Relaxed structures: FeCo3B2

In FeCo3B2, one Fe atom in 6 was replaced by Mn, Cu or Ru. All runs used one cell of 36 atoms, in which the atoms and the lattice relaxed.

Mn substituting for Fe in FeCo3B2 (Fmm2), 1 in 6, spin-polarized, relaxed in PBE:
{"group": "Amm2", "cell": {"a": 7.156, "b": 12.652, "c": 7.022}, "sites": [["B", "8f", 0.2485, 0.0849, 0.9191], ["B", "8f", 0.2497, 0.249, 0.9182], ["B", "8f", 0.2498, 0.082, 0.4181], ["Co", "2a", 0, 0, 0.9988], ["Co", "2b", 0.5, 0, 0.4973], ["Co", "4c", 0.1662, 0, 0.6678], ["Co", "4c", 0.3336, 0, 0.1648], ["Co", "4d", 0, 0.1665, 0.4983], ["Co", "4e", 0.5, 0.1669, 0.9973], ["Co", "8f", 0.1659, 0.1668, 0.1678], ["Co", "8f", 0.3339, 0.1665, 0.6647], ["Fe", "2a", 0, 0, 0.3329], ["Fe", "4d", 0, 0.1668, 0.8331], ["Fe", "4e", 0.5, 0.1666, 0.3324], ["Mn", "2b", 0.5, 0, 0.8316]]}

Cu substituting for Fe in FeCo3B2 (Fmm2), 1 in 6, spin-polarized, relaxed in PBE:
{"group": "Amm2", "cell": {"a": 7.135, "b": 12.67, "c": 7.025}, "sites": [["B", "8f", 0.2487, 0.0855, 0.9188], ["B", "8f", 0.2506, 0.2484, 0.9187], ["B", "8f", 0.2511, 0.0813, 0.4195], ["Co", "2a", 0, 0, 0.9983], ["Co", "2b", 0.5, 0, 0.4899], ["Co", "4c", 0.1645, 0, 0.668], ["Co", "4c", 0.3304, 0, 0.1647], ["Co", "4d", 0, 0.1668, 0.4978], ["Co", "4e", 0.5, 0.1684, 0.0004], ["Co", "8f", 0.1666, 0.167, 0.1676], ["Co", "8f", 0.3333, 0.1669, 0.6654], ["Cu", "2b", 0.5, 0, 0.8299], ["Fe", "2a", 0, 0, 0.3315], ["Fe", "4d", 0, 0.1672, 0.8321], ["Fe", "4e", 0.5, 0.1668, 0.3323]]}

Ru substituting for Fe in FeCo3B2 (Fmm2), 1 in 6, spin-polarized, relaxed in PBE:
{"group": "Amm2", "cell": {"a": 7.135, "b": 12.78, "c": 7.038}, "sites": [["B", "8f", 0.2487, 0.0861, 0.586], ["B", "8f", 0.2489, 0.0835, 0.085], ["B", "8f", 0.2491, 0.2496, 0.0849], ["Co", "2a", 0, 0, 0.6643], ["Co", "2b", 0.5, 0, 0.1591], ["Co", "4c", 0.1646, 0, 0.33], ["Co", "4c", 0.3298, 0, 0.8366], ["Co", "4d", 0, 0.1667, 0.1641], ["Co", "4e", 0.5, 0.1716, 0.666], ["Co", "8f", 0.1668, 0.167, 0.8335], ["Co", "8f", 0.3318, 0.1674, 0.3318], ["Fe", "2a", 0, 0, 0.9999], ["Fe", "4d", 0, 0.1669, 0.4996], ["Fe", "4e", 0.5, 0.1658, 0.9984], ["Ru", "2b", 0.5, 0, 0.5023]]}
